Relaxed structures: Au2Zn3

In Au2Zn3, one Au atom in 18 was replaced by Ni or Pd. All runs used one cell of 45 atoms, in which the atoms and the lattice relaxed.

Au2Zn3 (P-3m1), relaxed in r2SCAN+rVV10:
{"group": "P-3m1", "cell": {"a": 4.292, "c": 5.294}, "sites": [["Au", "2d", "1/3", "2/3", 0.8348], ["Zn", "1a", 0, 0, 0], ["Zn", "2d", "1/3", "2/3", 0.3568]]}

Au2Zn3 (P-3m1), relaxed in HSE06:
{"group": "P-3m1", "cell": {"a": 4.36, "c": 5.338}, "sites": [["Au", "2d", "1/3", "2/3", 0.8403], ["Zn", "1a", 0, 0, 0], ["Zn", "2d", "1/3", "2/3", 0.3594]]}

Au2Zn3 (P-3m1), relaxed in HISS:
{"group": "P-3m1", "cell": {"a": 4.348, "c": 5.314}, "sites": [["Au", "2d", "1/3", "2/3", 0.1581], ["Zn", "1a", 0, 0, 0], ["Zn", "2d", "1/3", "2/3", 0.6399]]}

Ni substituting for Au in Au2Zn3 (P-3m1), 1 in 18, relaxed in r2SCAN:
{"group": "R3m", "cell": {"a": 12.919, "c": 15.831}, "sites": [["Au", "3a", 0, 0, 0.2731], ["Au", "3a", 0, 0, 0.6118], ["Au", "9b", 0.2168, 0.1084, 0.8365], ["Au", "9b", 0.2201, 0.4402, 0.8318], ["Au", "9b", 0.2212, 0.1106, 0.4997], ["Au", "18c", 0.0014, 0.3338, 0.2777], ["Ni", "3a", 0, 0, 0.9347], ["Zn", "3a", 0, 0, 0.0919], ["Zn", "3a", 0, 0, 0.4347], ["Zn", "3a", 0, 0, 0.7727], ["Zn", "9b", 0.1077, 0.2154, 0.9032], ["Zn", "9b", 0.1096, 0.5548, 0.2205], ["Zn", "9b", 0.111, 0.222, 0.2179], ["Zn", "9b", 0.2054, 0.1027, 0.0054], ["Zn", "9b", 0.2212, 0.1106, 0.3394], ["Zn", "9b", 0.2215, 0.1107, 0.6757], ["Zn", "18c", 0.0041, 0.3355, 0.4374]]}

Ni substituting for Au in Au2Zn3 (P-3m1), 1 in 18, relaxed in PBEsol:
{"group": "R3m", "cell": {"a": 12.855, "c": 15.738}, "sites": [["Au", "3a", 0, 0, 0.3896], ["Au", "3a", 0, 0, 0.7284], ["Au", "9b", 0.1057, 0.5529, 0.5004], ["Au", "9b", 0.1082, 0.2165, 0.1627], ["Au", "9b", 0.1104, 0.2208, 0.4993], ["Au", "18c", 0.0002, 0.335, 0.0565], ["Ni", "3a", 0, 0, 0.0653], ["Zn", "3a", 0, 0, 0.228], ["Zn", "3a", 0, 0, 0.5662], ["Zn", "3a", 0, 0, 0.9077], ["Zn", "9b", 0.1033, 0.2066, 0.9939], ["Zn", "9b", 0.1103, 0.2205, 0.66], ["Zn", "9b", 0.1106, 0.2213, 0.324], ["Zn", "9b", 0.2155, 0.1077, 0.0961], ["Zn", "9b", 0.2213, 0.4426, 0.1125], ["Zn", "9b", 0.2218, 0.1109, 0.7836], ["Zn", "18c", 0.0018, 0.3375, 0.8964]]}

Ni substituting for Au in Au2Zn3 (P-3m1), 1 in 18, relaxed in r2SCAN+rVV10:
{"group": "R3m", "cell": {"a": 12.846, "c": 15.771}, "sites": [["Au", "3a", 0, 0, 0.2726], ["Au", "3a", 0, 0, 0.6112], ["Au", "9b", 0.2165, 0.1082, 0.8367], ["Au", "9b", 0.2197, 0.4394, 0.8321], ["Au", "9b", 0.2211, 0.1105, 0.4999], ["Au", "18c", 0.0016, 0.3337, 0.2776], ["Ni", "3a", 0, 0, 0.935], ["Zn", "3a", 0, 0, 0.0922], ["Zn", "3a", 0, 0, 0.4343], ["Zn", "3a", 0, 0, 0.7723], ["Zn", "9b", 0.1077, 0.2154, 0.9038], ["Zn", "9b", 0.1094, 0.5547, 0.2205], ["Zn", "9b", 0.1109, 0.2218, 0.2169], ["Zn", "9b", 0.206, 0.103, 0.0057], ["Zn", "9b", 0.2208, 0.1104, 0.3397], ["Zn", "9b", 0.2213, 0.1106, 0.6758], ["Zn", "18c", 0.0043, 0.3354, 0.4372]]}

Ni substituting for Au in Au2Zn3 (P-3m1), 1 in 18, relaxed in HSE06:
{"group": "R3m", "cell": {"a": 13.062, "c": 15.892}, "sites": [["Au", "3a", 0, 0, 0.3894], ["Au", "3a", 0, 0, 0.7286], ["Au", "9b", 0.1064, 0.5532, 0.4992], ["Au", "9b", 0.1089, 0.2178, 0.162], ["Au", "9b", 0.1104, 0.2207, 0.4982], ["Au", "18c", 0.0012, 0.3335, 0.3915], ["Ni", "3a", 0, 0, 0.0649], ["Zn", "3a", 0, 0, 0.2266], ["Zn", "3a", 0, 0, 0.5658], ["Zn", "3a", 0, 0, 0.9075], ["Zn", "9b", 0.1037, 0.2075, 0.9935], ["Zn", "9b", 0.1105, 0.221, 0.6594], ["Zn", "9b", 0.1109, 0.2218, 0.3236], ["Zn", "9b", 0.2141, 0.107, 0.0977], ["Zn", "9b", 0.2216, 0.4432, 0.1116], ["Zn", "9b", 0.2219, 0.111, 0.7829], ["Zn", "18c", 0.0015, 0.3312, 0.2307]]}

Ni substituting for Au in Au2Zn3 (P-3m1), 1 in 18, relaxed in HISS:
{"group": "R3m", "cell": {"a": 13.019, "c": 15.825}, "sites": [["Au", "3a", 0, 0, 0.3897], ["Au", "3a", 0, 0, 0.7284], ["Au", "9b", 0.1064, 0.5532, 0.4991], ["Au", "9b", 0.1091, 0.2182, 0.1622], ["Au", "9b", 0.1103, 0.2206, 0.4973], ["Au", "18c", 0.0012, 0.3341, 0.3918], ["Ni", "3a", 0, 0, 0.0651], ["Zn", "3a", 0, 0, 0.2267], ["Zn", "3a", 0, 0, 0.5654], ["Zn", "3a", 0, 0, 0.9074], ["Zn", "9b", 0.1037, 0.2074, 0.9936], ["Zn", "9b", 0.1104, 0.2209, 0.6588], ["Zn", "9b", 0.1111, 0.2221, 0.3239], ["Zn", "9b", 0.2134, 0.1067, 0.0979], ["Zn", "9b", 0.2215, 0.443, 0.1109], ["Zn", "9b", 0.2217, 0.1109, 0.7832], ["Zn", "18c", 0.0014, 0.3367, 0.8976]]}

Pd substituting for Au in Au2Zn3 (P-3m1), 1 in 18, relaxed in r2SCAN:
{"group": "R3m", "cell": {"a": 12.952, "c": 15.877}, "sites": [["Au", "3a", 0, 0, 0.2756], ["Au", "3a", 0, 0, 0.611], ["Au", "9b", 0.2203, 0.1102, 0.8351], ["Au", "9b", 0.2214, 0.4429, 0.8325], ["Au", "9b", 0.2215, 0.1108, 0.5], ["Au", "18c", 0.0013, 0.3336, 0.2779], ["Pd", "3a", 0, 0, 0.9377], ["Zn", "3a", 0, 0, 0.0982], ["Zn", "3a", 0, 0, 0.436], ["Zn", "3a", 0, 0, 0.7708], ["Zn", "9b", 0.1105, 0.221, 0.8958], ["Zn", "9b", 0.1108, 0.5554, 0.222], ["Zn", "9b", 0.1111, 0.2221, 0.2194], ["Zn", "9b", 0.2143, 0.1071, 0.0063], ["Zn", "9b", 0.2209, 0.1105, 0.3401], ["Zn", "9b", 0.2217, 0.1108, 0.675], ["Zn", "18c", 0.0018, 0.3341, 0.4374]]}

Pd substituting for Au in Au2Zn3 (P-3m1), 1 in 18, relaxed in PBEsol:
{"group": "R3m", "cell": {"a": 12.888, "c": 15.782}, "sites": [["Au", "3a", 0, 0, 0.0568], ["Au", "3a", 0, 0, 0.3922], ["Au", "9b", 0.1089, 0.5545, 0.1664], ["Au", "9b", 0.1101, 0.2201, 0.8307], ["Au", "9b", 0.1107, 0.2214, 0.1656], ["Au", "18c", 0.0002, 0.3347, 0.7231], ["Pd", "3a", 0, 0, 0.7292], ["Zn", "3a", 0, 0, 0.2312], ["Zn", "3a", 0, 0, 0.5683], ["Zn", "3a", 0, 0, 0.8964], ["Zn", "9b", 0.1074, 0.2148, 0.6598], ["Zn", "9b", 0.1104, 0.2208, 0.3261], ["Zn", "9b", 0.1108, 0.2215, 0.9913], ["Zn", "9b", 0.2209, 0.1104, 0.7705], ["Zn", "9b", 0.2219, 0.4439, 0.778], ["Zn", "9b", 0.222, 0.111, 0.4479], ["Zn", "18c", 0.0007, 0.3352, 0.563]]}

Pd substituting for Au in Au2Zn3 (P-3m1), 1 in 18, relaxed in r2SCAN+rVV10:
{"group": "R3m", "cell": {"a": 12.879, "c": 15.818}, "sites": [["Au", "3a", 0, 0, 0.2754], ["Au", "3a", 0, 0, 0.6106], ["Au", "9b", 0.2201, 0.1101, 0.8352], ["Au", "9b", 0.2212, 0.4425, 0.8328], ["Au", "9b", 0.2215, 0.1108, 0.5003], ["Au", "18c", 0.0013, 0.3336, 0.2777], ["Pd", "3a", 0, 0, 0.938], ["Zn", "3a", 0, 0, 0.0985], ["Zn", "3a", 0, 0, 0.4359], ["Zn", "3a", 0, 0, 0.7705], ["Zn", "9b", 0.1105, 0.221, 0.8961], ["Zn", "9b", 0.1106, 0.5553, 0.2219], ["Zn", "9b", 0.111, 0.222, 0.2189], ["Zn", "9b", 0.2148, 0.1074, 0.0066], ["Zn", "9b", 0.2208, 0.1104, 0.3403], ["Zn", "9b", 0.2215, 0.1108, 0.675], ["Zn", "18c", 0.0019, 0.3341, 0.4373]]}

Pd substituting for Au in Au2Zn3 (P-3m1), 1 in 18, relaxed in HSE06:
{"group": "R3m", "cell": {"a": 13.096, "c": 15.935}, "sites": [["Au", "3a", 0, 0, 0.3905], ["Au", "3a", 0, 0, 0.726], ["Au", "9b", 0.1092, 0.5546, 0.4987], ["Au", "9b", 0.1106, 0.2211, 0.1631], ["Au", "9b", 0.1106, 0.2212, 0.4978], ["Au", "18c", 0.0013, 0.3336, 0.3912], ["Pd", "3a", 0, 0, 0.0628], ["Zn", "3a", 0, 0, 0.2291], ["Zn", "3a", 0, 0, 0.5646], ["Zn", "3a", 0, 0, 0.9016], ["Zn", "9b", 0.1077, 0.2153, 0.9928], ["Zn", "9b", 0.1103, 0.2206, 0.6589], ["Zn", "9b", 0.1111, 0.2221, 0.3242], ["Zn", "9b", 0.22, 0.11, 0.1044], ["Zn", "9b", 0.2219, 0.111, 0.7814], ["Zn", "9b", 0.2222, 0.4444, 0.1103], ["Zn", "18c", 0.0006, 0.3349, 0.8972]]}

Pd substituting for Au in Au2Zn3 (P-3m1), 1 in 18, relaxed in HISS:
{"group": "R3m", "cell": {"a": 13.055, "c": 15.864}, "sites": [["Au", "3a", 0, 0, 0.391], ["Au", "3a", 0, 0, 0.726], ["Au", "9b", 0.1091, 0.5546, 0.4984], ["Au", "9b", 0.1106, 0.2212, 0.1631], ["Au", "9b", 0.1106, 0.2212, 0.4971], ["Au", "18c", 0.0013, 0.334, 0.3916], ["Pd", "3a", 0, 0, 0.0625], ["Zn", "3a", 0, 0, 0.2295], ["Zn", "3a", 0, 0, 0.5644], ["Zn", "3a", 0, 0, 0.9007], ["Zn", "9b", 0.108, 0.2161, 0.9926], ["Zn", "9b", 0.1102, 0.2204, 0.6585], ["Zn", "9b", 0.111, 0.5555, 0.991], ["Zn", "9b", 0.2198, 0.1099, 0.1049], ["Zn", "9b", 0.2219, 0.1109, 0.7815], ["Zn", "9b", 0.2221, 0.4442, 0.1099], ["Zn", "18c", 0.0001, 0.3347, 0.8975]]}
